Relaxed structures: VPt

Films of VPt with (101) faces were cut to different thicknesses. Each has the bulk's composition, and bare surfaces. The in-plane lattice was held at the bulk's, and all atoms relaxed.

VPt (P4/mmm), relaxed in r2SCAN+D3(BJ)-ATM:
{"group": "P4/mmm", "cell": {"a": 2.679, "c": 3.879}, "sites": [["Pt", "1d", 0.5, 0.5, 0.5], ["V", "1a", 0, 0, 0]]}

The (101) surface of VPt (P4/mmm), 6.6 Å film, relaxed in r2SCAN:
6
Lattice="4.7236 0 0 0 2.6841 0 0 0 17.3937" pbc="T T F"
Pt 1.002 1.342 6.516
V 3.242 0 6.583
V 1.671 0 8.697
Pt 4.032 1.342 8.697
V 0.099 0 10.811
Pt 2.34 1.342 10.878

The (101) surface of VPt (P4/mmm), 6.6 Å film, relaxed in PBEsol:
6
Lattice="4.6973 0 0 0 2.6703 0 0 0 17.3937" pbc="T T F"
Pt 0.995 1.335 6.534
V 3.227 0 6.587
V 1.661 0 8.697
Pt 4.01 1.335 8.697
V 0.096 0 10.807
Pt 2.328 1.335 10.86

The (101) surface of VPt (P4/mmm), 6.6 Å film, relaxed in r2SCAN+D3(BJ)-ATM:
6
Lattice="4.7142 0 0 0 2.6789 0 0 0 17.3937" pbc="T T F"
Pt 0.998 1.339 6.519
V 3.236 0 6.585
V 1.667 0 8.697
Pt 4.024 1.339 8.697
V 0.099 0 10.808
Pt 2.337 1.339 10.875

The (101) surface of VPt (P4/mmm), 11.0 Å film, relaxed in r2SCAN:
10
Lattice="4.7236 0 0 0 2.6841 0 0 0 21.7873" pbc="T T F"
Pt 0.999 1.342 6.499
V 3.259 0 6.572
V 1.695 0 8.623
Pt 4.035 1.342 8.692
V 0.144 0 10.894
Pt 2.506 1.342 10.894
Pt 0.977 1.342 13.095
V 3.317 0 13.164
V 1.753 0 15.216
Pt 4.013 1.342 15.288

The (101) surface of VPt (P4/mmm), 11.0 Å film, relaxed in PBEsol:
10
Lattice="4.6973 0 0 0 2.6703 0 0 0 21.7873" pbc="T T F"
Pt 0.998 1.335 6.531
V 3.249 0 6.584
V 1.679 0 8.647
Pt 4.009 1.335 8.701
V 0.143 0 10.894
Pt 2.492 1.335 10.894
V 3.305 0 13.141
Pt 0.975 1.335 13.086
V 1.735 0 15.203
Pt 3.986 1.335 15.256

The (101) surface of VPt (P4/mmm), 11.0 Å film, relaxed in r2SCAN+D3(BJ)-ATM:
10
Lattice="4.7142 0 0 0 2.6789 0 0 0 21.7873" pbc="T T F"
Pt 0.995 1.339 6.507
V 3.252 0 6.578
V 1.69 0 8.63
Pt 4.027 1.339 8.697
V 0.144 0 10.894
Pt 2.501 1.339 10.894
Pt 0.975 1.339 13.091
V 3.312 0 13.157
V 1.75 0 15.209
Pt 4.007 1.339 15.281

The (101) surface of VPt (P4/mmm), 15.4 Å film, relaxed in r2SCAN:
14
Lattice="4.7236 0 0 0 2.6841 0 0 0 26.181" pbc="T T F"
Pt 0.998 1.342 6.488
V 3.261 0 6.557
V 1.697 0 8.607
Pt 4.037 1.342 8.686
V 0.156 0 10.894
Pt 2.504 1.342 10.884
V 3.341 0 13.09
Pt 0.98 1.342 13.09
V 1.803 0 15.287
Pt 4.178 1.342 15.297
Pt 2.645 1.342 17.495
V 0.262 0 17.574
V 3.422 0 19.624
Pt 0.961 1.342 19.693

The (101) surface of VPt (P4/mmm), 15.4 Å film, relaxed in PBEsol:
14
Lattice="4.6973 0 0 0 2.6703 0 0 0 26.181" pbc="T T F"
Pt 1.008 1.335 6.533
V 3.262 0 6.575
V 1.678 0 8.651
Pt 4.012 1.335 8.705
V 0.166 0 10.895
Pt 2.499 1.335 10.899
V 3.323 0 13.09
Pt 0.974 1.335 13.09
V 1.782 0 15.286
Pt 4.146 1.335 15.282
V 0.27 0 17.53
Pt 2.634 1.335 17.476
V 3.384 0 19.606
Pt 0.94 1.335 19.648

The (101) surface of VPt (P4/mmm), 15.4 Å film, relaxed in r2SCAN+D3(BJ)-ATM:
14
Lattice="4.7142 0 0 0 2.6789 0 0 0 26.181" pbc="T T F"
Pt 0.995 1.339 6.5
V 3.256 0 6.568
V 1.693 0 8.619
Pt 4.031 1.339 8.695
V 0.157 0 10.897
Pt 2.5 1.339 10.888
V 3.335 0 13.09
Pt 0.978 1.339 13.09
V 1.799 0 15.284
Pt 4.17 1.339 15.293
Pt 2.639 1.339 17.485
V 0.262 0 17.562
V 3.413 0 19.613
Pt 0.96 1.339 19.681

The (101) surface of VPt (P4/mmm), 19.8 Å film, relaxed in r2SCAN:
18
Lattice="4.7236 0 0 0 2.6841 0 0 0 30.5747" pbc="T T F"
V 3.277 0 6.538
Pt 1.012 1.342 6.479
V 1.685 0 8.612
Pt 4.035 1.342 8.67
V 0.177 0 10.866
Pt 2.516 1.342 10.876
V 3.336 0 13.082
Pt 0.979 1.342 13.082
V 1.815 0 15.287
Pt 4.177 1.342 15.287
V 0.293 0 17.493
Pt 2.65 1.342 17.492
V 3.453 0 19.709
Pt 1.114 1.342 19.699
Pt 4.319 1.342 21.904
V 1.945 0 21.963
V 0.353 0 24.037
Pt 2.617 1.342 24.096

The (101) surface of VPt (P4/mmm), 19.8 Å film, relaxed in PBEsol:
18
Lattice="4.6973 0 0 0 2.6703 0 0 0 30.5747" pbc="T T F"
Pt 1.018 1.335 6.534
V 3.271 0 6.572
V 1.673 0 8.661
Pt 4.013 1.335 8.702
V 0.18 0 10.884
Pt 2.507 1.335 10.9
V 3.317 0 13.097
Pt 0.975 1.335 13.094
V 1.805 0 15.287
Pt 4.153 1.335 15.287
V 0.292 0 17.478
Pt 2.634 1.335 17.481
V 3.43 0 19.691
Pt 1.102 1.335 19.675
V 1.936 0 21.913
Pt 4.294 1.335 21.873
V 0.338 0 24.003
Pt 2.592 1.335 24.04

The (101) surface of VPt (P4/mmm), 19.8 Å film, relaxed in r2SCAN+D3(BJ)-ATM:
18
Lattice="4.7142 0 0 0 2.6789 0 0 0 30.5747" pbc="T T F"
Pt 1.009 1.339 6.496
V 3.271 0 6.554
V 1.681 0 8.627
Pt 4.028 1.339 8.684
V 0.176 0 10.875
Pt 2.511 1.339 10.884
V 3.33 0 13.087
Pt 0.978 1.339 13.087
V 1.811 0 15.287
Pt 4.168 1.339 15.287
V 0.292 0 17.488
Pt 2.645 1.339 17.488
V 3.447 0 19.7
Pt 1.112 1.339 19.691
V 1.941 0 21.947
Pt 4.309 1.339 21.89
V 0.352 0 24.021
Pt 2.614 1.339 24.079
